Crystal record: Zr3GaC (Pm-3m)

This crystal was derived from Ti3GaC (Pm-3m) by replacing Ti by Zr.

How was it computed?
We optimised the atoms and lattice with plane-wave r2SCAN in our DFT code, keeping the symmetry. For comparison we relaxed it with the hybrid HSE06 (our DFT code), PBEsol (VASP) and the machine-learned potential PET-OMat-S.

Computing times, on virtual CPUs of a shared AMD EPYC server
Method | k-points | One run
r2SCAN (our DFT code) | 9×9×9 | 22 s on 1 CPU
r2SCAN (VASP) | 9×9×9 | not given
PBEsol (VASP) | 9×9×9 | not given
r2SCAN+SOC (VASP) | 9×9×9 | not given
MS-B86bl (VASP) | 9×9×9 | not given
TPSS (VASP) | 9×9×9 | not given
HSE06 (our DFT code) | 7×7×7 | 26 s on 2 CPUs
PET-OMat-S | n/a | under 1 s on 1 CPU
One run is the wall time to compute the 5-atom cell from scratch, at fixed geometry with those k-points, plus any analysis of its bands, orbitals and charges, which differs between methods.

A machine-learned potential finds that this structure, once disturbed, distorts and gains at least 27 meV per atom. The formation energy's elemental references include diamond-cubic C. HSE06 tends to make a metal's bands too wide and its moments too large, so a GGA is often nearer to measurement. The density of states is a broadened average over interpolated bands, and can be 20% or more from the value at the Fermi level itself.

Where are the atoms?
The crystal is cubic (Pm-3m). Its primitive cell in fractional coordinates:
a, b, c = 4.498, 4.498, 4.498 Å; α, β, γ = 90°, 90°, 90°
C 0.5 0.5 0.5
Zr 0 0.5 0.5
Zr 0.5 0 0.5
Zr 0.5 0.5 0
Ga 0 0 0

What does the calculation predict?
Property | r2SCAN | HSE06 | PBEsol | PET-OMat-S
Formation energy (eV/atom) | −0.652 | −0.655 | −0.602 | −0.583
Volume per atom (Å³) | 18.20 | 18.03 | 17.78 | 18.33
Bulk modulus (GPa) | 143 | 148 | 146 | 137
Density of states at E_F (states/eV per atom) | 0.43 | 0.36 | 0.46 | n/a
Shear modulus (GPa) | 82 | 86 | 82 | 65
Debye temperature from elasticity (K) | 446 | 458 | 446 | 401
Highest phonon at Γ (cm⁻¹) | n/a | 613 | 618 | 593

It has no band gap in r2SCAN, and the states at the Fermi level are mainly Zr d. It has none in HSE06 either.

What is known of its stability?
At 0 K, PBEsol finds no imaginary vibration at the zone centre, though PET-OMat-S finds it unstable, with imaginary vibration in a supercell of 40 atoms (down to 83i cm⁻¹).